Relaxed structures: Al4B4N7As

The amount of C in Al4B4N7As was varied, by putting it in place of one N atom (site 2 of 7) in cells of 64, 32 and 16 atoms. In each cell the atoms and the lattice relaxed.

Al4B4N7As (Pm), relaxed in r2SCAN+rVV10:
{"group": "Pm", "cell": {"a": 6.92, "b": 2.871, "c": 9.879, "beta": 93.61}, "sites": [["Al", "1a", 0.6479, 0, 0.8208], ["Al", "1b", 0.3587, 0.5, 0.9038], ["Al", "1b", 0.3736, 0.5, 0.4124], ["Al", "1b", 0.766, 0.5, 0.1083], ["As", "1b", 0.1246, 0.5, 0.0702], ["B", "1a", 0.2213, 0, 0.1884], ["B", "1a", 0.307, 0, 0.6502], ["B", "1a", 0.7092, 0, 0.3509], ["B", "1b", 0.7221, 0.5, 0.5785], ["N", "1a", 0.3152, 0, 0.3131], ["N", "1a", 0.3594, 0, 0.7941], ["N", "1a", 0.7337, 0, 0.6459], ["N", "1a", 0.7409, 0, 0.2145], ["N", "1b", 0.2967, 0.5, 0.5842], ["N", "1b", 0.6426, 0.5, 0.9369], ["N", "1b", 0.6813, 0.5, 0.4279]]}

C substituting for N (site 2 of 7) in Al4B4N7As (Pm), 3.57% C, relaxed in r2SCAN+rVV10:
64
Lattice="-6.9172 5.7133 1.1378 -6.9172 -5.7133 1.1378 2.2823 0 9.6353" pbc="T T T"
N -2.364 -1.424 0.998
N -2.364 1.424 0.998
Al -4.208 -1.42 1.683
Al -4.208 1.42 1.683
N -9.276 -1.443 2.121
Al -2.045 0 2.121
N -9.276 1.443 2.121
N -3.948 -2.828 2.742
N -3.948 0 2.737
N -3.948 2.828 2.742
Al -11.179 -1.457 2.814
Al -11.179 1.457 2.814
Al -8.981 -2.847 3.258
Al -9.1 0 3.294
Al -8.981 2.847 3.258
N -1.056 0 3.696
C -11.01 0 3.878
B -3.982 -2.858 4.197
B -3.973 0 4.19
B -3.982 2.858 4.197
B -0.971 -1.432 4.348
B -0.971 1.432 4.348
N -7.975 -2.858 4.831
N -3.888 -1.413 4.839
N -7.98 0 4.829
N -3.888 1.413 4.839
N -7.975 2.858 4.831
B -10.956 0 5.343
B -7.893 -1.417 5.484
B -7.893 1.417 5.484
N -0.887 -1.428 5.852
N -0.887 1.428 5.852
N -10.822 -1.475 6.015
N -10.822 1.475 6.015
Al -2.928 -1.425 6.365
Al -2.928 1.425 6.365
B -0.509 0 6.556
N -7.798 -1.426 6.99
N -7.798 1.426 6.99
N -3.071 -2.844 7.428
N -3.108 0 7.419
N -3.071 2.844 7.428
Al -9.843 -1.437 7.516
Al -9.843 1.437 7.516
B -7.418 -2.852 7.691
B -7.412 0 7.691
B -7.418 2.852 7.691
N 0.001 0 7.838
N -10.01 0 8.559
B -3.536 -2.852 8.685
B -3.51 0 8.698
B -3.536 2.852 8.685
N -6.886 -2.853 8.963
N -6.872 0 8.961
N -6.886 2.853 8.963
B -10.459 0 9.825
Al -6.537 -4.281 9.986
As -3.993 -4.271 9.963
Al -6.531 -1.427 9.99
As -3.944 -1.424 10.002
Al -6.531 1.427 9.99
As -3.944 1.424 10.002
Al -6.537 4.281 9.986
As -3.993 4.271 9.963

C substituting for N (site 2 of 7) in Al4B4N7As (Pm), 3.57% C, relaxed in rVV10:
64
Lattice="-6.9878 5.7665 1.1536 -6.9878 -5.7665 1.1536 2.2973 0 9.7179" pbc="T T T"
N -2.38 -1.437 1.013
N -2.38 1.437 1.013
Al -4.253 -1.434 1.71
Al -4.253 1.434 1.71
Al -2.046 0 2.138
N -9.361 -1.457 2.151
N -9.361 1.457 2.151
N -3.985 -2.855 2.773
N -3.984 0 2.769
N -3.985 2.855 2.773
Al -11.298 -1.469 2.861
Al -11.298 1.469 2.861
Al -9.053 -2.873 3.29
Al -9.177 0 3.328
Al -9.053 2.873 3.29
N -1.054 0 3.729
C -11.104 0 3.925
B -4.037 -2.883 4.234
B -4.027 0 4.227
B -4.037 2.883 4.234
B -0.963 -1.446 4.389
B -0.963 1.446 4.389
N -8.044 -2.884 4.88
N -3.944 -1.425 4.884
N -8.05 0 4.88
N -3.944 1.425 4.884
N -8.044 2.884 4.88
B -11.081 0 5.396
B -7.955 -1.429 5.541
B -7.955 1.429 5.541
N -0.884 -1.442 5.899
N -0.884 1.442 5.899
N -10.954 -1.49 6.073
N -10.954 1.49 6.073
Al -2.988 -1.438 6.425
Al -2.988 1.438 6.425
B -0.509 0 6.61
N -7.866 -1.439 7.053
N -7.866 1.439 7.053
N -3.125 -2.871 7.493
N -3.155 0 7.487
N -3.125 2.871 7.493
Al -9.979 -1.451 7.591
Al -9.979 1.451 7.591
B -7.489 -2.878 7.76
B -7.484 0 7.76
B -7.489 2.878 7.76
N -0.015 0 7.907
N -10.135 0 8.638
B -3.58 -2.877 8.761
B -3.55 0 8.775
B -3.58 2.877 8.761
N -6.976 -2.88 9.049
N -6.962 0 9.048
N -6.976 2.88 9.049
B -10.576 0 9.915
Al -6.624 -4.321 10.078
As -4.044 -4.311 10.051
Al -6.622 -1.44 10.083
As -3.994 -1.437 10.092
Al -6.622 1.44 10.083
As -3.994 1.437 10.092
Al -6.624 4.321 10.078
As -4.044 4.311 10.051

C substituting for N (site 2 of 7) in Al4B4N7As (Pm), 7.14% C, relaxed in r2SCAN+rVV10:
32
Lattice="0 -5.6692 0 7.0482 0 -1.0606 2.4201 2.8346 9.5928" pbc="T T T"
N 4.57 -4.244 -0.151
N 4.57 -1.425 -0.151
Al 2.706 -4.23 0.614
Al 2.706 -1.44 0.614
Al 4.897 -2.835 0.986
Al 4.788 0 1.034
N 3.061 -2.835 1.683
C 2.893 0 1.685
N 5.969 -2.835 2.521
N 5.959 0 2.524
B 3.055 -2.835 3.146
B 6.076 -4.258 3.166
B 6.076 -1.411 3.166
B 3 0 3.156
N 3.16 -4.223 3.824
N 3.16 -1.446 3.824
N 6.228 -1.417 4.677
N 6.228 1.417 4.677
Al 4.222 -1.428 5.26
Al 4.222 1.428 5.26
B 6.646 -2.835 5.362
B 6.634 0 5.363
N 4.056 0 6.328
N 4.128 -2.835 6.376
N 7.205 -2.835 6.625
N 7.171 0 6.634
B 3.513 0 7.536
B 3.593 -2.835 7.588
Al 7.468 -1.417 7.684
Al 7.468 1.417 7.684
As 3.032 -1.404 8.91
As 3.032 1.404 8.91

C substituting for N (site 2 of 7) in Al4B4N7As (Pm), 7.14% C, relaxed in rVV10:
32
Lattice="0 -5.7232 0 7.1193 0 -1.0882 2.4219 2.8616 9.6918" pbc="T T T"
N 4.642 -4.284 -0.155
N 4.642 -1.439 -0.155
Al 2.741 -4.272 0.619
Al 2.741 -1.451 0.619
Al 4.974 -2.862 0.987
Al 4.861 0 1.036
N 3.102 -2.862 1.689
C 2.948 0 1.69
N 6.038 -2.862 2.548
N 6.03 0 2.552
B 6.148 -4.299 3.201
B 3.067 -2.862 3.159
B 6.148 -1.424 3.201
B 3.014 0 3.169
N 3.164 -4.263 3.842
N 3.164 -1.46 3.842
N 6.282 -1.431 4.72
N 6.282 1.431 4.72
Al 4.215 -1.441 5.303
Al 4.215 1.441 5.303
B 6.695 -2.862 5.414
B 6.684 0 5.415
N 4.121 -2.862 6.421
N 4.05 0 6.375
N 7.234 -2.862 6.694
N 7.204 0 6.703
B 3.527 0 7.6
B 3.606 -2.862 7.651
Al 7.511 -1.43 7.757
Al 7.511 1.43 7.757
As 3.049 -1.418 8.991
As 3.049 1.418 8.991

C substituting for N (site 2 of 7) in Al4B4N7As (Pm), 14.3% C, relaxed in r2SCAN+rVV10:
16
Lattice="0 -2.8008 0 -7.124 0 0.9667 -2.5696 0 -9.5715" pbc="T T T"
N -5.152 -1.4 -8.759
Al -7.01 -1.4 -8.01
Al -4.84 0 -7.565
C -6.702 0 -6.784
N -3.639 0 -6.103
B -3.501 -1.4 -5.462
B -6.607 0 -5.281
N -6.435 -1.4 -4.616
N -3.292 -1.4 -3.952
Al -5.263 -1.4 -3.266
B -2.857 0 -3.276
N -5.343 0 -2.155
N -2.292 0 -2.016
B -5.979 0 -0.993
Al -2.061 -1.4 -0.937
As -6.576 -1.4 0.337

C substituting for N (site 2 of 7) in Al4B4N7As (Pm), 14.3% C, relaxed in rVV10:
16
Lattice="0 -2.8282 0 -7.1893 0 1.0048 -2.5579 0 -9.6885" pbc="T T T"
N -5.127 -1.414 -8.844
Al -7.021 -1.414 -8.09
Al -4.817 0 -7.641
C -6.701 0 -6.865
N -3.626 0 -6.146
B -3.49 -1.414 -5.498
B -6.657 0 -5.356
N -6.498 -1.414 -4.684
N -3.308 -1.414 -3.976
Al -5.344 -1.414 -3.301
B -2.881 0 -3.29
N -5.431 0 -2.188
N -2.338 0 -2.01
B -6.035 0 -1.001
Al -2.087 -1.414 -0.93
As -6.618 -1.414 0.35
